Relaxed structures: ZrSiC2

The amount of N in ZrSiC2 was varied, by putting it in place of one C atom (site 4 of 8) in cells of 48 and 16 atoms. In each cell the atoms and the lattice relaxed.

N substituting for C (site 4 of 8) in ZrSiC2 (P3m1), 4.17% N, spin-polarized, relaxed in PBEsol (Quantum ESPRESSO):
{"group": "P31m", "cell": {"a": 5.711, "c": 22.224}, "sites": [["C", "1a", 0, 0, 0.8931], ["C", "2b", "1/3", "2/3", 0.4192], ["C", "2b", "1/3", "2/3", 0.8931], ["C", "3c", 0, 0.3321, 0.5299], ["C", "3c", 0, 0.3334, 0.7827], ["C", "3c", 0, 0.3336, 0.1725], ["C", "3c", 0, 0.6664, 0.6404], ["C", "3c", 0, 0.6666, 0.0341], ["C", "3c", 0, 0.6672, 0.2798], ["N", "1a", 0, 0, 0.4238], ["Si", "1a", 0, 0, 0.5055], ["Si", "2b", "1/3", "2/3", 0.5041], ["Si", "3c", 0, 0.3333, 0.6167], ["Si", "3c", 0, 0.3334, 0.8684], ["Si", "3c", 0, 0.3336, 0.2557], ["Zr", "1a", 0, 0, 0.9949], ["Zr", "2b", "1/3", "2/3", 0.9949], ["Zr", "3c", 0, 0.6667, 0.7416], ["Zr", "3c", 0, 0.6667, 0.1326], ["Zr", "3c", 0, 0.6731, 0.3803]]}

N substituting for C (site 4 of 8) in ZrSiC2 (P3m1), 12.5% N, spin-polarized, relaxed in PBEsol (Quantum ESPRESSO):
16
Lattice="3.2893 0 0 -1.6447 -2.8486 0 0 0 -22.1713" pbc="T T T"
Zr 0 0 -22.064
C 0 0 -19.798
Si 0 -1.899 -19.252
C 0 -1.899 -17.344
Zr 1.645 -0.95 -16.426
C 1.645 -0.95 -14.169
Si 0 -1.899 -13.648
C 0 -1.899 -11.708
Si 0 0 -11.17
N 0 0 -9.372
Zr 1.645 -0.95 -8.425
C 1.645 -0.95 -6.21
Si 0 -1.899 -5.703
C 0 -1.899 -3.849
Zr 1.645 -0.95 -2.962
C 1.645 -0.95 -0.767
